Relaxed structures: HfTa3C4

One point defect at a time was put into strained HfTa3C4: C interstitial; H interstitial. The perfect cell has 32 atoms. Its lattice was held, and the atoms relaxed.

A neutral C interstitial in HfTa3C4 (R-3m), under +3% of biaxial strain in the (111) plane, 32-atom cell, relaxed in PBE:
33
Lattice="0 0 7.6644 -6.5738 -3.7954 -2.5548 6.5738 -3.7954 -2.5548" pbc="T T T"
C 0 -5.812 -3.642
Hf 0 -3.803 -2.497
C 0 -6.183 -2.185
C 0 -7.473 -1.438
C -4.919 -4.733 -1.26
C -1.753 -4.662 -1.256
C 1.753 -4.662 -1.256
C 4.919 -4.733 -1.26
Ta -4.592 -2.915 -0.072
Ta 4.592 -2.915 -0.072
Hf -3.271 -5.695 0.015
Hf 3.271 -5.695 0.015
Ta 0 -5.591 -0.041
Ta -1.557 -2.786 0.05
Ta 1.557 -2.786 0.05
C -1.625 -6.619 1.284
C 1.625 -6.619 1.284
C -3.216 -3.811 1.301
C 0 -3.804 1.325
C 3.216 -3.811 1.301
Ta -1.645 -4.711 2.525
Ta 1.645 -4.711 2.525
Hf 0 -7.555 2.559
Ta -4.922 -4.733 2.599
Ta 4.922 -4.733 2.599
Ta 0 -1.966 2.623
C -1.615 -2.83 3.846
C 1.615 -2.83 3.846
Ta -3.207 -3.783 5.101
Ta 3.207 -3.783 5.101
C -3.206 -1.869 6.36
C 3.206 -1.869 6.36
C 0 -1.847 6.382

A neutral H interstitial in HfTa3C4 (R-3m), under +3% of biaxial strain in the (111) plane, 32-atom cell, relaxed in PBE:
33
Lattice="0 0 7.6644 -6.5738 -3.7954 -2.5548 6.5738 -3.7954 -2.5548" pbc="T T T"
C 0 -5.716 -3.75
Ta -3.306 -3.788 -2.524
Hf 0 -3.796 -2.523
Ta 3.306 -3.788 -2.524
C 0 -7.588 -1.251
C -1.639 -4.749 -1.253
C 1.639 -4.749 -1.253
C -3.278 -1.893 -1.244
C 0 -1.916 -1.249
C 3.278 -1.893 -1.244
Hf -3.281 -5.683 0.025
Hf 3.281 -5.683 0.025
Ta -1.673 -2.845 0.015
Ta 1.673 -2.845 0.015
Hf 0 -0.082 0.032
Ta 0 -5.674 0.066
Ta -4.899 -2.883 0.076
Ta 4.899 -2.883 0.076
C -1.636 -6.635 1.323
C 1.636 -6.635 1.323
C -3.307 -3.786 1.309
C 0 -3.812 1.327
C 3.307 -3.786 1.309
C -1.643 -0.958 1.311
C 1.643 -0.958 1.311
Ta -1.811 -4.67 2.57
Ta 1.811 -4.67 2.57
Ta 0 -1.93 2.567
H 0 -5.645 2.777
C -1.654 -2.849 3.861
C 1.654 -2.849 3.861
Ta -1.626 -0.959 5.114
Ta 1.626 -0.959 5.114
